Relaxed structures from a DFT study of In on B's site in BAs (F-43m)

They can include metastable forms and reference structures, such as a clean host or a free molecule. Learned potentials proposed many of the starting structures, and made any amorphous part.

A periodic cell (As27B26In), relaxed in r2SCAN:
54
Lattice="-7.1767 0 7.1767 0 7.1767 7.1767 -7.1767 7.1767 0" pbc="T T T"
B -2.424 2.429 0.006
B -4.751 4.75 0.006
B -4.785 2.392 2.398
B -7.172 4.754 2.431
B -2.391 4.787 2.398
B -9.598 7.181 2.432
B -4.753 7.175 2.432
B -7.181 9.602 2.431
As -3.588 3.589 3.588
As -5.982 5.984 3.589
As -8.37 8.372 3.589
B -7.184 2.434 4.753
B -9.566 4.788 4.791
B -4.784 4.786 4.791
B -7.176 7.178 4.792
B -9.569 9.569 4.792
B -4.787 9.567 4.791
B -7.168 11.922 4.753
As -5.983 3.59 5.983
As -8.372 5.983 5.981
As -3.586 5.984 5.983
As -10.766 8.371 5.983
As -5.98 8.373 5.981
As -8.37 10.765 5.983
B -7.176 4.788 7.182
B -9.567 7.178 7.182
B -4.785 7.178 7.182
B -11.924 9.61 7.188
B -7.176 9.567 7.182
B -9.604 11.923 7.188
As -8.369 3.59 8.37
As -10.766 5.985 8.37
As -5.98 5.983 8.371
As -8.372 8.373 8.371
As -3.586 8.371 8.37
As -10.764 10.766 8.356
As -5.983 10.765 8.37
As -12.995 8.541 8.547
As -8.533 12.992 8.546
B -4.785 4.788 9.571
B -7.176 7.178 9.571
B -9.567 9.568 9.571
As -8.369 5.985 10.766
As -10.767 8.361 10.76
As -5.983 8.37 10.766
As -13.169 10.764 10.76
As -8.36 10.768 10.76
As -10.761 13.172 10.76
B -9.608 7.188 11.927
B -11.921 14.344 11.926
As -8.568 8.573 12.969
As -12.961 12.959 12.969
As -10.764 10.766 13.165
In -7.175 7.178 14.311

A periodic cell (As27B26In, charge +2), relaxed in r2SCAN:
54
Lattice="-7.1767 0 7.1767 0 7.1767 7.1767 -7.1767 7.1767 0" pbc="T T T"
B -2.429 2.432 0.002
B -4.747 4.747 0.002
B -2.424 0.017 2.419
B -4.784 2.393 2.393
B -0.014 2.426 2.418
B -7.162 4.753 2.417
B -2.392 4.786 2.393
B -4.751 7.163 2.42
As -3.588 3.589 3.596
As -5.981 5.984 3.609
As -8.371 8.372 3.609
B -2.393 2.396 4.784
B -9.568 4.787 4.78
B -4.782 4.783 4.784
B -7.176 7.178 4.785
As -5.989 3.596 5.985
As -8.372 5.982 5.988
As -3.593 5.991 5.985
As -10.759 8.365 5.985
As -5.98 8.373 5.988
As -8.363 10.76 5.985
B -4.769 2.411 7.139
B -2.407 4.769 7.139
B -7.18 4.789 7.174
B -9.566 7.175 7.174
B -4.786 7.181 7.174
B -7.173 9.566 7.174
As -8.371 3.596 8.375
As -10.759 5.982 8.375
As -5.984 5.986 8.372
As -8.368 8.369 8.372
As -3.593 8.374 8.375
As -10.764 10.766 8.392
As -5.981 10.759 8.375
As -12.98 8.552 8.598
As -8.548 12.981 8.596
B -4.792 4.794 9.556
B -7.176 7.178 9.562
B -9.56 9.561 9.556
As -8.367 5.986 10.767
As -10.758 8.369 10.777
As -5.985 8.37 10.767
As -13.162 10.769 10.774
As -8.368 10.764 10.774
As -10.77 13.163 10.776
B -7.175 4.749 11.916
B -9.605 7.175 11.915
B -4.747 7.18 11.914
B -7.177 9.607 11.915
B -11.961 9.568 11.957
As -8.57 8.578 12.985
As -12.958 12.953 12.984
As -10.764 10.766 13.177
In -7.173 7.179 14.309

A periodic cell (As27B26In, charge +1, atomic moments summing to 0.7 μB), relaxed in r2SCAN:
54
Lattice="-7.1767 0 7.1767 0 7.1767 7.1767 -7.1767 7.1767 0" pbc="T T T"
B -2.427 2.431 0.005
B -4.748 4.748 0.005
B -2.424 0.011 2.427
B -4.784 2.393 2.396
B -0.009 2.426 2.425
B -7.166 4.753 2.425
B -2.391 4.786 2.396
B -4.751 7.168 2.427
As -3.588 3.589 3.592
As -5.981 5.984 3.599
As -8.371 8.372 3.599
B -2.393 2.395 4.788
B -9.566 4.788 4.787
B -4.783 4.784 4.788
B -7.176 7.178 4.789
B -4.786 9.568 4.787
As -5.987 3.594 5.983
As -8.372 5.982 5.984
As -3.59 5.988 5.983
As -10.762 8.367 5.983
As -5.98 8.373 5.984
As -8.366 10.762 5.983
B -4.758 2.422 7.161
B -7.178 4.789 7.178
B -2.418 4.757 7.161
B -9.566 7.176 7.178
B -4.786 7.179 7.178
B -7.174 9.566 7.178
As -8.37 3.594 8.372
As -10.762 5.983 8.372
As -5.982 5.985 8.371
As -8.37 8.371 8.371
As -3.59 8.373 8.372
As -10.764 10.766 8.374
As -5.982 10.762 8.372
As -12.988 8.546 8.575
As -8.541 12.987 8.575
B -4.789 4.791 9.564
B -7.176 7.178 9.567
B -9.563 9.565 9.563
As -8.368 5.985 10.766
As -10.763 8.366 10.768
As -5.984 8.37 10.766
As -13.165 10.766 10.767
As -8.364 10.766 10.767
As -10.766 13.167 10.768
B -9.607 7.182 11.921
B -4.745 7.174 11.921
B -7.181 9.609 11.922
B -14.348 11.924 11.922
As -8.57 8.577 12.976
As -12.959 12.956 12.976
As -10.764 10.766 13.17
In -7.176 7.177 14.309

A periodic cell (As64B63In, charge +1, atomic moments summing to 0.7 μB), relaxed in r2SCAN:
128
Lattice="-9.5689 0 9.5689 0 9.5689 9.5689 -9.5689 9.5689 0" pbc="T T T"
B -4.786 4.786 0.005
B -2.44 0.001 2.439
B -4.785 2.393 2.391
B -7.176 4.782 2.393
B -9.57 7.126 2.444
As -3.587 3.586 3.586
As -5.981 5.979 3.587
As -8.374 8.373 3.593
As -10.761 10.762 3.592
B -4.784 0.012 4.784
B -7.177 2.393 4.783
B -2.392 2.393 4.784
B -9.563 4.786 4.782
B -4.784 4.785 4.784
B -0.006 4.786 4.785
B -11.959 7.178 4.788
B -7.176 7.177 4.785
B -9.568 9.57 4.789
B -4.785 9.567 4.783
B -7.175 11.963 4.788
As -5.982 3.586 5.981
As -8.372 5.981 5.981
As -3.588 5.98 5.98
As -10.764 8.372 5.982
As -5.982 8.371 5.981
As -13.155 10.765 5.982
As -8.372 10.764 5.982
As -10.766 13.154 5.981
B -7.129 0.001 7.128
B -4.784 2.393 7.177
B -11.962 4.792 7.175
B -7.177 4.786 7.177
B -2.393 4.782 7.176
B -14.349 7.178 7.177
B -9.568 7.178 7.176
B -4.785 7.178 7.176
B -11.96 9.57 7.177
B -7.177 9.569 7.176
B -9.569 11.961 7.177
B -4.788 11.963 7.175
B -7.176 14.351 7.175
As -8.377 3.591 8.374
As -10.765 5.983 8.371
As -5.983 5.981 8.371
As -13.154 8.372 8.372
As -8.374 8.373 8.371
As -3.593 8.374 8.373
As -15.545 10.762 8.376
As -10.764 10.763 8.372
As -5.983 10.764 8.371
As -13.156 13.153 8.371
As -8.372 13.152 8.371
As -10.763 15.539 8.373
In -9.574 0.016 9.564
B -9.569 4.791 9.568
B -4.783 4.785 9.562
B -16.692 7.125 9.566
B -2.445 7.125 9.571
B -11.96 7.178 9.569
B -7.178 7.179 9.567
B -14.348 9.569 9.568
B -9.569 9.57 9.568
B -4.789 9.57 9.567
B -16.691 12.019 9.576
B -11.96 11.96 9.567
B -7.177 11.961 9.569
B -9.568 14.349 9.568
As -10.763 3.592 10.761
As -13.155 5.981 10.765
As -8.374 5.983 10.763
As -15.543 8.373 10.762
As -10.765 8.372 10.763
As -5.984 8.373 10.762
As -13.154 10.763 10.763
As -8.373 10.764 10.763
As -3.593 10.763 10.759
As -15.52 13.187 10.761
As -10.765 13.151 10.764
As -5.981 13.154 10.765
As -13.189 15.515 10.76
As -8.373 15.539 10.763
As -17.747 10.951 10.961
As -10.949 17.742 10.951
B -11.96 4.786 11.96
B -7.176 4.793 11.96
B -14.352 7.177 11.961
B -9.57 7.179 11.959
B -4.789 7.178 11.958
B -16.691 9.574 12.015
B -11.961 9.569 11.959
B -7.177 9.571 11.959
B -19.129 12.019 12.015
B -14.349 11.962 11.96
B -9.568 11.961 11.959
B -11.961 14.35 11.96
As -10.766 5.981 13.154
As -13.156 8.371 13.155
As -8.374 8.373 13.152
As -15.518 10.759 13.187
As -10.765 10.764 13.152
As -5.983 10.765 13.154
As -17.945 13.187 13.186
As -13.157 13.154 13.155
As -8.372 13.153 13.155
As -15.551 15.55 13.155
As -10.761 15.516 13.187
As -13.185 17.94 13.184
B -7.178 7.179 14.347
B -9.569 9.57 14.346
B -11.962 11.963 14.348
B -11.961 7.178 14.352
B -14.353 14.357 14.352
As -10.763 8.374 15.542
As -13.188 10.759 15.517
As -8.377 10.763 15.543
As -15.55 13.155 15.548
As -10.762 13.187 15.517
As -17.945 15.516 15.516
As -13.156 15.55 15.549
As -15.522 17.94 15.52
B -9.565 7.125 16.691
B -12.015 9.576 16.689
B -9.578 12.018 16.689
As -10.963 10.955 17.742
As -17.755 17.741 17.755
As -13.188 13.188 17.943
As -15.518 15.516 17.944
B -12.016 12.019 19.128

A periodic cell (As64B63In), relaxed in r2SCAN:
128
Lattice="-9.5689 0 9.5689 0 9.5689 9.5689 -9.5689 9.5689 0" pbc="T T T"
B -4.786 4.786 0.002
B -4.787 2.393 2.394
B -7.177 4.783 2.393
B -2.393 4.786 2.394
B -4.784 7.177 2.393
As -3.588 3.588 3.59
As -5.981 5.981 3.589
As -8.375 8.375 3.594
As -10.763 10.763 3.597
B -4.785 0.001 4.786
B -7.177 2.392 4.784
B -9.567 4.785 4.785
B -4.785 4.785 4.786
B -0.001 4.786 4.787
B -11.962 7.176 4.791
B -7.177 7.178 4.787
B -2.392 7.177 4.785
B -9.569 9.569 4.791
B -4.784 9.567 4.786
B -11.961 11.961 4.788
B -7.177 11.961 4.79
As -5.981 3.588 5.982
As -8.373 5.98 5.982
As -3.588 5.981 5.982
As -10.765 8.372 5.985
As -5.981 8.373 5.982
As -13.158 10.764 5.982
As -8.373 10.764 5.985
As -10.765 13.158 5.982
B -11.962 4.788 7.177
B -7.177 4.786 7.178
B -14.347 7.176 7.177
B -9.568 7.177 7.179
B -4.785 7.177 7.179
B -11.961 9.569 7.178
B -7.177 9.568 7.179
B -14.352 11.961 7.178
B -9.57 11.961 7.179
B -4.789 11.962 7.178
B -7.176 14.347 7.177
B -11.961 14.352 7.178
As -8.375 3.593 8.377
As -10.766 5.982 8.374
As -5.981 5.981 8.374
As -13.155 8.372 8.374
As -8.372 8.372 8.374
As -3.592 8.375 8.377
As -15.543 10.763 8.376
As -10.765 10.764 8.374
As -5.982 10.765 8.374
As -13.157 13.157 8.374
As -8.373 13.155 8.374
As -10.763 15.545 8.376
In -9.568 0.005 9.57
B -9.569 4.79 9.57
B -4.783 4.786 9.568
B -11.961 7.177 9.571
B -7.177 7.177 9.57
B -14.349 9.568 9.57
B -9.569 9.569 9.57
B -4.789 9.569 9.57
B -16.69 12.016 9.577
B -11.961 11.961 9.569
B -7.177 11.961 9.571
B -9.569 14.35 9.571
B -12.015 16.691 9.578
As -10.762 3.594 10.764
As -13.158 5.98 10.766
As -8.373 5.982 10.766
As -15.546 8.375 10.765
As -10.765 8.372 10.767
As -5.983 8.373 10.766
As -13.154 10.764 10.766
As -8.373 10.765 10.767
As -3.594 10.764 10.765
As -15.518 13.188 10.762
As -10.764 13.154 10.765
As -5.98 13.158 10.766
As -13.187 15.519 10.764
As -8.374 15.546 10.765
As -17.752 10.958 10.957
As -10.959 17.751 10.96
B -7.176 4.789 11.963
B -9.57 7.177 11.962
B -4.79 7.176 11.963
B -16.692 9.578 12.016
B -11.961 9.568 11.962
B -7.177 9.569 11.962
B -19.132 12.016 12.018
B -14.348 11.961 11.962
B -9.568 11.961 11.962
B -11.962 14.347 11.963
B -9.577 16.692 12.016
B -12.016 19.133 12.019
As -10.765 5.98 13.159
As -13.157 8.372 13.159
As -8.373 8.372 13.156
As -15.518 10.76 13.189
As -10.765 10.764 13.156
As -5.98 10.764 13.159
As -17.947 13.188 13.19
As -13.157 13.155 13.157
As -8.373 13.157 13.158
As -15.549 15.548 13.157
As -10.762 15.519 13.188
As -13.187 17.945 13.188
B -7.175 7.176 14.348
B -11.962 11.962 14.35
B -9.569 9.568 14.35
B -14.353 14.352 14.355
As -10.763 8.374 15.547
As -13.187 10.76 15.521
As -8.375 10.763 15.545
As -10.76 13.188 15.52
As -17.943 15.52 15.521
As -15.52 17.944 15.521
As -15.55 13.154 15.551
As -13.155 15.549 15.551
B -12.015 9.577 16.694
B -9.576 12.016 16.692
B -19.13 16.691 16.693
B -16.69 19.132 16.691
As -17.747 17.749 17.748
As -10.954 10.956 17.754
As -13.187 13.188 17.948
As -15.521 15.52 17.945
B -12.016 12.016 19.133
B -16.692 16.692 19.132

A periodic cell (As27B26In, charge +1, net moment 1 μB), relaxed in HSE06:
54
Lattice="-7.1767 0 7.1767 0 7.1767 7.1767 -7.1767 7.1767 0" pbc="T T T"
B -2.427 2.431 0.005
B -4.748 4.748 0.005
B -2.424 0.011 2.427
B -4.784 2.393 2.396
B -0.009 2.426 2.425
B -7.166 4.753 2.425
B -2.391 4.786 2.396
B -4.751 7.168 2.427
As -3.588 3.589 3.592
As -5.981 5.984 3.599
As -8.371 8.372 3.599
B -2.393 2.395 4.788
B -9.566 4.788 4.787
B -4.783 4.784 4.788
B -7.176 7.178 4.789
B -4.786 9.568 4.787
As -5.987 3.594 5.983
As -8.372 5.982 5.984
As -3.59 5.988 5.983
As -10.762 8.367 5.983
As -5.98 8.373 5.984
As -8.366 10.762 5.983
B -4.758 2.422 7.161
B -7.178 4.789 7.178
B -2.418 4.757 7.161
B -9.566 7.176 7.178
B -4.786 7.179 7.178
B -7.174 9.566 7.178
As -8.37 3.594 8.372
As -10.762 5.983 8.372
As -5.982 5.985 8.371
As -8.37 8.371 8.371
As -3.59 8.373 8.372
As -10.764 10.766 8.374
As -5.982 10.762 8.372
As -12.988 8.546 8.575
As -8.541 12.987 8.575
B -4.789 4.791 9.564
B -7.176 7.178 9.567
B -9.563 9.565 9.563
As -8.368 5.985 10.766
As -10.763 8.366 10.768
As -5.984 8.37 10.766
As -13.165 10.766 10.767
As -8.364 10.766 10.767
As -10.766 13.167 10.768
B -9.607 7.182 11.921
B -4.745 7.174 11.921
B -7.181 9.609 11.922
B -14.348 11.924 11.922
As -8.57 8.577 12.976
As -12.959 12.956 12.976
As -10.764 10.766 13.17
In -7.176 7.177 14.309

A periodic cell (As27B26In, charge +1, net moment 1 μB), relaxed in DD-RSH-CAM:
54
Lattice="-7.1767 0 7.1767 0 7.1767 7.1767 -7.1767 7.1767 0" pbc="T T T"
B -2.427 2.431 0.006
B -4.748 4.747 0.006
B -2.425 0.014 2.429
B -4.785 2.392 2.398
B -0.013 2.428 2.427
B -7.162 4.751 2.427
B -2.391 4.787 2.397
B -4.75 7.165 2.429
As -3.588 3.59 3.59
As -5.982 5.985 3.602
As -8.37 8.371 3.602
B -2.394 2.395 4.789
B -9.568 4.786 4.786
B -4.782 4.784 4.789
B -7.176 7.178 4.793
B -4.784 9.569 4.786
As -5.99 3.597 5.982
As -8.373 5.982 5.981
As -3.592 5.991 5.982
As -10.76 8.365 5.982
As -5.979 8.374 5.981
As -8.363 10.759 5.982
B -4.758 2.422 7.156
B -7.179 4.791 7.179
B -2.417 4.757 7.156
B -9.565 7.175 7.179
B -4.787 7.18 7.179
B -7.173 9.564 7.179
As -8.371 3.596 8.369
As -10.76 5.982 8.369
As -5.982 5.986 8.369
As -8.37 8.37 8.369
As -3.592 8.373 8.37
As -10.764 10.766 8.376
As -5.981 10.759 8.369
As -12.979 8.555 8.586
As -8.55 12.977 8.586
B -4.79 4.792 9.565
B -7.176 7.178 9.566
B -9.562 9.563 9.565
As -8.366 5.987 10.762
As -10.762 8.363 10.768
As -5.986 8.369 10.762
As -13.167 10.767 10.767
As -8.362 10.765 10.767
As -10.767 13.169 10.768
B -9.605 7.18 11.921
B -4.747 7.175 11.921
B -7.179 9.608 11.923
B -14.35 11.924 11.923
As -8.572 8.579 12.974
As -12.956 12.952 12.973
As -10.764 10.766 13.171
In -7.176 7.178 14.303

A periodic cell (As27B26In, charge +1, atomic moments summing to 0.8 μB), relaxed in HSE06:
54
Lattice="-7.1767 0 7.1767 0 7.1767 7.1767 -7.1767 7.1767 0" pbc="T T T"
B -2.427 2.431 0.005
B -4.748 4.748 0.005
B -2.424 0.011 2.427
B -4.784 2.393 2.396
B -0.009 2.426 2.425
B -7.166 4.753 2.425
B -2.391 4.786 2.396
B -4.751 7.168 2.427
As -3.588 3.589 3.592
As -5.981 5.984 3.599
As -8.371 8.372 3.599
B -2.393 2.395 4.788
B -9.566 4.788 4.787
B -4.783 4.784 4.788
B -7.176 7.178 4.789
B -4.786 9.568 4.787
As -5.987 3.594 5.983
As -8.372 5.982 5.984
As -3.59 5.988 5.983
As -10.762 8.367 5.983
As -5.98 8.373 5.984
As -8.366 10.762 5.983
B -4.758 2.422 7.161
B -7.178 4.789 7.178
B -2.418 4.757 7.161
B -9.566 7.176 7.178
B -4.786 7.179 7.178
B -7.174 9.566 7.178
As -8.37 3.594 8.372
As -10.762 5.983 8.372
As -5.982 5.985 8.371
As -8.37 8.371 8.371
As -3.59 8.373 8.372
As -10.764 10.766 8.374
As -5.982 10.762 8.372
As -12.988 8.546 8.575
As -8.541 12.987 8.575
B -4.789 4.791 9.564
B -7.176 7.178 9.567
B -9.563 9.565 9.563
As -8.368 5.985 10.766
As -10.763 8.366 10.768
As -5.984 8.37 10.766
As -13.165 10.766 10.767
As -8.364 10.766 10.767
As -10.766 13.167 10.768
B -9.607 7.182 11.921
B -4.745 7.174 11.921
B -7.181 9.609 11.922
B -14.348 11.924 11.922
As -8.57 8.577 12.976
As -12.959 12.956 12.976
As -10.764 10.766 13.17
In -7.176 7.177 14.309

A periodic cell (As27B26In), relaxed in HSE06:
54
Lattice="-7.1767 0 7.1767 0 7.1767 7.1767 -7.1767 7.1767 0" pbc="T T T"
B -2.424 2.429 0.006
B -4.751 4.75 0.006
B -4.785 2.392 2.398
B -7.172 4.754 2.431
B -2.391 4.787 2.398
B -9.598 7.181 2.432
B -4.753 7.175 2.432
B -7.181 9.602 2.431
As -3.588 3.589 3.588
As -5.982 5.984 3.589
As -8.37 8.372 3.589
B -7.184 2.434 4.753
B -9.566 4.788 4.791
B -4.784 4.786 4.791
B -7.176 7.178 4.792
B -9.569 9.569 4.792
B -4.787 9.567 4.791
B -7.168 11.922 4.753
As -5.983 3.59 5.983
As -8.372 5.983 5.981
As -3.586 5.984 5.983
As -10.766 8.371 5.983
As -5.98 8.373 5.981
As -8.37 10.765 5.983
B -7.176 4.788 7.182
B -9.567 7.178 7.182
B -4.785 7.178 7.182
B -11.924 9.61 7.188
B -7.176 9.567 7.182
B -9.604 11.923 7.188
As -8.369 3.59 8.37
As -10.766 5.985 8.37
As -5.98 5.983 8.371
As -8.372 8.373 8.371
As -3.586 8.371 8.37
As -10.764 10.766 8.356
As -5.983 10.765 8.37
As -12.995 8.541 8.547
As -8.533 12.992 8.546
B -4.785 4.788 9.571
B -7.176 7.178 9.571
B -9.567 9.568 9.571
As -8.369 5.985 10.766
As -10.767 8.361 10.76
As -5.983 8.37 10.766
As -13.169 10.764 10.76
As -8.36 10.768 10.76
As -10.761 13.172 10.76
B -9.608 7.188 11.927
B -11.921 14.344 11.926
As -8.568 8.573 12.969
As -12.961 12.959 12.969
As -10.764 10.766 13.165
In -7.175 7.178 14.311

A periodic cell (As27B26In, charge +2), relaxed in HSE06:
54
Lattice="-7.1767 0 7.1767 0 7.1767 7.1767 -7.1767 7.1767 0" pbc="T T T"
B -2.428 2.431 0.002
B -4.747 4.748 0.002
B -2.425 0.019 2.419
B -4.784 2.393 2.394
B -0.016 2.428 2.418
B -7.16 4.752 2.417
B -2.391 4.786 2.394
B -4.75 7.16 2.419
As -3.588 3.589 3.592
As -5.982 5.985 3.611
As -8.37 8.371 3.611
B -2.394 2.397 4.784
B -9.568 4.786 4.781
B -4.782 4.782 4.784
B -7.176 7.178 4.788
As -5.992 3.599 5.983
As -8.373 5.981 5.986
As -3.596 5.993 5.983
As -10.756 8.362 5.983
As -5.979 8.374 5.985
As -8.36 10.756 5.983
B -4.769 2.409 7.133
B -2.406 4.77 7.133
B -7.18 4.791 7.175
B -9.564 7.174 7.175
B -4.788 7.181 7.175
B -7.172 9.565 7.175
As -8.372 3.598 8.372
As -10.757 5.981 8.372
As -5.984 5.987 8.371
As -8.367 8.368 8.371
As -3.595 8.375 8.372
As -10.764 10.766 8.398
As -5.98 10.757 8.372
As -12.975 8.558 8.606
As -8.554 12.974 8.605
B -4.794 4.796 9.558
B -7.176 7.178 9.562
B -9.558 9.56 9.558
As -8.367 5.986 10.763
As -10.758 8.369 10.777
As -5.985 8.37 10.763
As -13.162 10.769 10.775
As -8.366 10.763 10.775
As -10.77 13.163 10.777
B -7.176 4.751 11.916
B -9.603 7.174 11.916
B -4.748 7.182 11.916
B -7.176 9.605 11.916
B -11.96 9.57 11.958
As -8.566 8.573 12.989
As -12.963 12.959 12.989
As -10.764 10.766 13.178
In -7.176 7.178 14.299

A periodic cell (As27B26In, charge +1, atomic moments summing to 0.8 μB), relaxed in DD-RSH-CAM:
54
Lattice="-7.1767 0 7.1767 0 7.1767 7.1767 -7.1767 7.1767 0" pbc="T T T"
B -2.428 2.431 0.004
B -4.748 4.748 0.004
B -2.426 0.013 2.429
B -4.785 2.392 2.397
B -0.011 2.429 2.427
B -7.164 4.75 2.427
B -2.391 4.787 2.397
B -4.749 7.166 2.429
As -3.588 3.589 3.589
As -5.982 5.984 3.601
As -8.37 8.371 3.601
B -2.393 2.396 4.788
B -9.567 4.787 4.787
B -4.782 4.784 4.788
B -7.176 7.178 4.792
B -4.785 9.568 4.787
As -5.989 3.596 5.981
As -8.373 5.982 5.982
As -3.593 5.99 5.981
As -10.76 8.365 5.981
As -5.98 8.373 5.982
As -8.363 10.759 5.981
B -4.758 2.422 7.157
B -7.178 4.79 7.18
B -2.417 4.757 7.157
B -9.565 7.176 7.18
B -4.787 7.18 7.18
B -7.174 9.565 7.18
As -8.371 3.595 8.369
As -10.761 5.982 8.369
As -5.983 5.985 8.369
As -8.37 8.37 8.369
As -3.591 8.373 8.369
As -10.764 10.766 8.377
As -5.981 10.76 8.369
As -12.98 8.554 8.586
As -8.549 12.978 8.586
B -4.79 4.792 9.565
B -7.176 7.178 9.567
B -9.562 9.563 9.566
As -8.368 5.986 10.762
As -10.762 8.364 10.768
As -5.985 8.37 10.762
As -13.166 10.767 10.768
As -8.363 10.765 10.767
As -10.767 13.167 10.768
B -9.605 7.181 11.921
B -4.746 7.175 11.921
B -7.18 9.608 11.922
B -14.349 11.924 11.922
As -8.57 8.578 12.975
As -12.958 12.955 12.975
As -10.764 10.766 13.17
In -7.176 7.178 14.301

A periodic cell (As27B26In), relaxed in DD-RSH-CAM:
54
Lattice="-7.1767 0 7.1767 0 7.1767 7.1767 -7.1767 7.1767 0" pbc="T T T"
B -2.424 2.429 0.006
B -4.751 4.75 0.006
B -4.785 2.392 2.398
B -7.172 4.754 2.431
B -2.391 4.787 2.398
B -9.598 7.181 2.432
B -4.753 7.175 2.432
B -7.181 9.602 2.431
As -3.588 3.589 3.588
As -5.982 5.984 3.589
As -8.37 8.372 3.589
B -7.184 2.434 4.753
B -9.566 4.788 4.791
B -4.784 4.786 4.791
B -7.176 7.178 4.792
B -9.569 9.569 4.792
B -4.787 9.567 4.791
B -7.168 11.922 4.753
As -5.983 3.59 5.983
As -8.372 5.983 5.981
As -3.586 5.984 5.983
As -10.766 8.371 5.983
As -5.98 8.373 5.981
As -8.37 10.765 5.983
B -7.176 4.788 7.182
B -9.567 7.178 7.182
B -4.785 7.178 7.182
B -11.924 9.61 7.188
B -7.176 9.567 7.182
B -9.604 11.923 7.188
As -8.369 3.59 8.37
As -10.766 5.985 8.37
As -5.98 5.983 8.371
As -8.372 8.373 8.371
As -3.586 8.371 8.37
As -10.764 10.766 8.356
As -5.983 10.765 8.37
As -12.995 8.541 8.547
As -8.533 12.992 8.546
B -4.785 4.788 9.571
B -7.176 7.178 9.571
B -9.567 9.568 9.571
As -8.369 5.985 10.766
As -10.767 8.361 10.76
As -5.983 8.37 10.766
As -13.169 10.764 10.76
As -8.36 10.768 10.76
As -10.761 13.172 10.76
B -9.608 7.188 11.927
B -11.921 14.344 11.926
As -8.568 8.573 12.969
As -12.961 12.959 12.969
As -10.764 10.766 13.165
In -7.175 7.178 14.311

A periodic cell (As27B26In, charge +2), relaxed in DD-RSH-CAM:
54
Lattice="-7.1767 0 7.1767 0 7.1767 7.1767 -7.1767 7.1767 0" pbc="T T T"
B -2.429 2.432 0.002
B -4.746 4.746 0.002
B -2.426 0.019 2.421
B -4.784 2.394 2.394
B -0.016 2.428 2.419
B -7.16 4.751 2.419
B -2.392 4.786 2.394
B -4.749 7.16 2.421
As -3.588 3.589 3.593
As -5.982 5.985 3.612
As -8.37 8.371 3.611
B -2.394 2.397 4.784
B -9.568 4.786 4.782
B -4.782 4.782 4.784
B -7.176 7.178 4.789
As -5.992 3.599 5.983
As -8.373 5.982 5.986
As -3.597 5.994 5.983
As -10.755 8.362 5.983
As -5.979 8.374 5.986
As -8.36 10.756 5.983
B -4.768 2.41 7.132
B -2.407 4.768 7.132
B -7.18 4.791 7.175
B -9.564 7.174 7.176
B -4.788 7.181 7.176
B -7.172 9.565 7.175
As -8.372 3.599 8.372
As -10.757 5.981 8.372
As -5.985 5.987 8.37
As -8.367 8.368 8.37
As -3.595 8.375 8.372
As -10.764 10.766 8.399
As -5.98 10.757 8.372
As -12.968 8.565 8.612
As -8.561 12.968 8.611
B -4.794 4.796 9.559
B -7.176 7.178 9.562
B -9.557 9.559 9.559
As -8.367 5.986 10.763
As -10.758 8.369 10.777
As -5.985 8.37 10.763
As -13.162 10.769 10.776
As -8.367 10.763 10.776
As -10.77 13.163 10.777
B -7.176 4.749 11.915
B -9.605 7.174 11.914
B -4.747 7.182 11.914
B -7.176 9.606 11.915
B -11.96 9.569 11.959
As -8.573 8.581 12.982
As -12.956 12.951 12.982
As -10.764 10.766 13.178
In -7.176 7.178 14.297
